Relaxed structures: FeRh2Al3

Films of FeRh2Al3 were cut with (110) or (101) faces. Each has the bulk's composition, and bare surfaces. Indices refer to the conventional cell of the ordered crystal (P4/mmm). On the cubic axes of the simpler crystal in which Fe and Rh aren't told apart, (110) is of the type {110} and (101) is of the type {310}. The in-plane lattice was held at the bulk's, and all atoms relaxed.

The (110) surface of FeRh2Al3 (P4/mmm), 8.3 Å film, spin-polarized, relaxed in PBEsol:
24
Lattice="8.8027 0 0 0 4.1347 0 0 0 19.202" pbc="T T F"
Al 1.444 0 6.358
Al 4.401 0 6.355
Al 7.358 0 6.358
Rh 2.867 2.067 6.548
Rh 5.936 2.067 6.548
Fe 0 2.067 6.677
Fe 0 0 8.462
Al 4.401 2.067 8.533
Rh 2.924 0 8.561
Rh 5.878 0 8.561
Al 1.429 2.067 8.631
Al 7.374 2.067 8.631
Al 1.429 0 10.571
Al 7.374 0 10.571
Rh 2.924 2.067 10.641
Rh 5.878 2.067 10.641
Al 4.401 0 10.669
Fe 0 2.067 10.74
Fe 0 0 12.525
Rh 2.867 0 12.654
Rh 5.936 0 12.654
Al 1.444 2.067 12.844
Al 4.401 2.067 12.847
Al 7.358 2.067 12.844

The (101) surface of FeRh2Al3 (P4/mmm), 8.3 Å film, spin-polarized, relaxed in PBEsol:
18
Lattice="9.2755 0 0 0 2.9237 0 0 0 20.4762" pbc="T T F"
Al 0.698 1.462 6.638
Rh 5.752 0 6.689
Fe 8.261 0 7.429
Al 3.843 1.462 7.356
Rh 1.915 0 8.262
Al 6.562 1.462 8.494
Al 9.198 1.462 9.289
Rh 4.638 0 9.36
Fe 7.432 0 10.238
Al 2.795 1.462 10.238
Rh 0.951 0 11.116
Al 5.667 1.462 11.188
Al 8.303 1.462 11.982
Rh 3.674 0 12.214
Fe 6.603 0 13.047
Al 1.746 1.462 13.12
Rh 9.113 0 13.787
Al 4.891 1.462 13.838
